Monoclinic SnCd7Se4Te4 from first principles

This crystal was built from SnGe7Se4Te4 (Pm; itself made from GeTe by substitution) by replacing Ge by Cd.

Structure relaxed by r2SCAN+rVV10 in the program VASP. Relaxed separately: rev-vdW-DF2 (VASP).

Computing times, on virtual CPUs of a shared Intel Xeon server
Method | k-points | One run
r2SCAN+rVV10 (VASP) | 4×8×3 | 9.6 min on 16 CPUs
rev-vdW-DF2 (VASP) | 4×8×3 | 3.3 min on 12 CPUs
HSE06 (VASP) | 2×4×2 | 28 min on 16 CPUs
One run is the wall time to compute the 16-atom cell from scratch, at fixed geometry with those k-points, plus any analysis of its bands, orbitals and charges, which differs between methods.

An atom moved by 1.1 Å as the cell relaxed, so its bonds may not be those that it was built with. The density of states is a broadened average over interpolated bands, and can be 20% or more from the value at the Fermi level itself.

Formation energy (eV/atom): r2SCAN+rVV10 gives −0.498, rev-vdW-DF2 gives −0.386
Volume per atom (Å³): r2SCAN+rVV10 gives 25.72, rev-vdW-DF2 gives 26.09
Density of states within 0.4 eV of E_F (states/eV per atom): r2SCAN+rVV10 gives 0.12, rev-vdW-DF2 gives 0.20

It has no band gap in r2SCAN+rVV10.

The crystal is monoclinic (Pm). Its primitive cell in extended XYZ format, in Å:
16
Lattice="8.3454 0 -0.0091 0 4.1739 0 -4.1782 0 11.817" pbc="T T T"
Cd -0.939 0 7.285
Cd 7.209 0 1.514
Cd 5.329 2.087 4.318
Cd -3.231 2.087 10.366
Cd 3.245 0 1.439
Cd 0.939 2.087 4.491
Cd 1.125 2.087 10.417
Se 5.303 2.087 1.498
Se 0.969 2.087 7.346
Se 3.042 0 10.309
Se -1.045 0 4.472
Sn 3.017 0 7.464
Te -0.982 0 10.349
Te 3.131 0 4.337
Te 0.969 2.087 1.445
Te 5.256 2.087 7.412